Relaxed structures: Sr2TeH2

Films of Sr2TeH2 with (100) faces were cut to different thicknesses. Each has the bulk's composition, and bare surfaces. Indices refer to the conventional cell of the ordered crystal (I4/mmm). The in-plane lattice was held at the bulk's, and all atoms relaxed.

Sr2TeH2 (I4/mmm), relaxed in PBEsol:
{"group": "I4/mmm", "cell": {"a": 4.12, "c": 12.764}, "sites": [["H", "4d", 0, 0.5, 0.25], ["Sr", "4e", 0, 0, 0.3541], ["Te", "2a", 0, 0, 0]]}

The (100) surface of Sr2TeH2 (I4/mmm), 6.2 Å film, relaxed in r2SCAN:
15
Lattice="13.0208 0 0 0 4.1708 0 0 0 17.1163" pbc="T T F"
Te 6.51 2.085 6.411
H 3.133 0 6.599
H 9.888 0 6.599
Sr 2.188 2.085 6.591
Sr 10.833 2.085 6.591
Te 0 0 8.558
Sr 4.773 0 8.558
Sr 8.248 0 8.558
H 3.353 2.085 8.558
H 9.667 2.085 8.558
H 3.133 0 10.518
H 9.888 0 10.518
Sr 2.188 2.085 10.525
Sr 10.833 2.085 10.525
Te 6.51 2.085 10.705

The (100) surface of Sr2TeH2 (I4/mmm), 6.2 Å film, relaxed in PBEsol:
15
Lattice="12.7634 0 0 0 4.1196 0 0 0 17.1163" pbc="T T F"
Te 6.382 2.06 6.424
H 3.094 0 6.628
H 9.669 0 6.628
Sr 2.137 2.06 6.603
Sr 10.626 2.06 6.603
Te 0 0 8.558
Sr 4.673 0 8.558
Sr 8.09 0 8.558
H 3.29 2.06 8.558
H 9.473 2.06 8.558
H 3.094 0 10.489
H 9.669 0 10.489
Sr 2.137 2.06 10.513
Sr 10.626 2.06 10.513
Te 6.382 2.06 10.692

The (100) surface of Sr2TeH2 (I4/mmm), 8.2 Å film, relaxed in r2SCAN:
20
Lattice="13.0208 0 0 0 4.1708 0 0 0 19.1744" pbc="T T F"
H 3.312 0 6.476
H 9.709 0 6.476
Sr 2.305 2.085 6.532
Sr 10.716 2.085 6.532
Te 6.51 2.085 6.925
Te 0 0 7.732
Sr 4.672 0 8.567
Sr 8.349 0 8.567
H 3.278 2.085 8.63
H 9.742 2.085 8.63
H 3.232 0 10.545
H 9.789 0 10.545
Sr 1.838 2.085 10.608
Sr 11.183 2.085 10.608
Te 6.51 2.085 11.442
Te 0 0 12.249
Sr 4.205 0 12.642
Sr 8.815 0 12.642
H 3.198 2.085 12.698
H 9.823 2.085 12.698

The (100) surface of Sr2TeH2 (I4/mmm), 8.2 Å film, relaxed in PBEsol:
20
Lattice="12.7634 0 0 0 4.1196 0 0 0 19.1744" pbc="T T F"
H 3.269 0 6.535
H 9.494 0 6.535
Sr 2.271 2.06 6.57
Sr 10.492 2.06 6.57
Te 6.382 2.06 6.922
Te 0 0 7.831
Sr 4.594 0 8.604
Sr 8.169 0 8.604
H 3.237 2.06 8.643
H 9.527 2.06 8.643
H 3.145 0 10.531
H 9.618 0 10.531
Sr 1.788 2.06 10.57
Sr 10.976 2.06 10.57
Te 6.382 2.06 11.343
Te 0 0 12.253
Sr 4.11 0 12.604
Sr 8.653 0 12.604
H 3.113 2.06 12.639
H 9.651 2.06 12.639

The (100) surface of Sr2TeH2 (I4/mmm), 10.3 Å film, relaxed in r2SCAN:
25
Lattice="13.0208 0 0 0 4.1708 0 0 0 21.2325" pbc="T T F"
H 3.151 0 6.53
H 9.87 0 6.53
Te 6.51 2.085 6.497
Sr 2.207 2.085 6.605
Sr 10.814 2.085 6.605
Te 0 0 8.303
Sr 4.747 0 8.486
Sr 8.274 0 8.486
H 3.305 2.085 8.618
H 9.716 2.085 8.618
H 3.234 0 10.616
H 9.787 0 10.616
Sr 1.997 2.085 10.616
Te 6.51 2.085 10.616
Sr 11.024 2.085 10.616
H 3.305 2.085 12.615
H 9.716 2.085 12.615
Sr 4.747 0 12.746
Sr 8.274 0 12.746
Te 0 0 12.929
Sr 2.207 2.085 14.627
Sr 10.814 2.085 14.627
H 3.151 0 14.703
H 9.87 0 14.703
Te 6.51 2.085 14.735

The (100) surface of Sr2TeH2 (I4/mmm), 10.3 Å film, relaxed in PBEsol:
25
Lattice="12.7634 0 0 0 4.1196 0 0 0 21.2325" pbc="T T F"
Te 6.382 2.06 6.529
H 3.11 0 6.59
H 9.654 0 6.59
Sr 2.151 2.06 6.634
Sr 10.613 2.06 6.634
Te 0 0 8.354
Sr 4.637 0 8.527
Sr 8.126 0 8.527
H 3.24 2.06 8.639
H 9.523 2.06 8.639
H 3.179 0 10.616
H 9.584 0 10.616
Sr 1.937 2.06 10.616
Te 6.382 2.06 10.616
Sr 10.827 2.06 10.616
H 3.24 2.06 12.593
H 9.523 2.06 12.593
Sr 4.637 0 12.705
Sr 8.126 0 12.705
Te 0 0 12.878
H 3.11 0 14.643
H 9.654 0 14.643
Sr 2.151 2.06 14.599
Sr 10.613 2.06 14.599
Te 6.382 2.06 14.704

The (100) surface of Sr2TeH2 (I4/mmm), 12.3 Å film, relaxed in r2SCAN:
30
Lattice="13.0208 0 0 0 4.1708 0 0 0 23.2907" pbc="T T F"
H 3.265 0 6.481
H 9.756 0 6.481
Sr 2.309 2.085 6.557
Sr 10.712 2.085 6.557
Te 6.51 2.085 6.725
Te 0 0 7.904
Sr 4.745 0 8.526
Sr 8.276 0 8.526
H 3.313 2.085 8.621
H 9.708 2.085 8.621
H 3.264 0 10.604
H 9.757 0 10.604
Sr 1.954 2.085 10.584
Sr 11.067 2.085 10.584
Te 6.51 2.085 10.918
Te 0 0 12.372
Sr 4.557 0 12.706
Sr 8.464 0 12.706
H 3.247 2.085 12.687
H 9.774 2.085 12.687
H 3.197 0 14.67
H 9.824 0 14.67
Sr 1.766 2.085 14.765
Sr 11.255 2.085 14.765
Te 6.51 2.085 15.387
Te 0 0 16.566
Sr 4.202 0 16.734
Sr 8.819 0 16.734
H 3.245 2.085 16.81
H 9.776 2.085 16.81

The (100) surface of Sr2TeH2 (I4/mmm), 12.3 Å film, relaxed in PBEsol:
30
Lattice="12.7634 0 0 0 4.1196 0 0 0 23.2907" pbc="T T F"
H 3.225 0 6.555
H 9.538 0 6.555
Sr 2.268 2.06 6.612
Sr 10.495 2.06 6.612
Te 6.382 2.06 6.769
Te 0 0 7.998
Sr 4.651 0 8.581
Sr 8.113 0 8.581
H 3.262 2.06 8.657
H 9.501 2.06 8.657
H 3.199 0 10.624
H 9.564 0 10.624
Sr 1.908 2.06 10.59
Sr 10.856 2.06 10.59
Te 6.382 2.06 10.901
Te 0 0 12.39
Sr 4.474 0 12.701
Sr 8.289 0 12.701
H 3.183 2.06 12.667
H 9.581 2.06 12.667
H 3.12 0 14.634
H 9.644 0 14.634
Sr 1.731 2.06 14.709
Sr 11.032 2.06 14.709
Te 6.382 2.06 15.292
Te 0 0 16.522
Sr 4.114 0 16.679
Sr 8.65 0 16.679
H 3.156 2.06 16.735
H 9.607 2.06 16.735
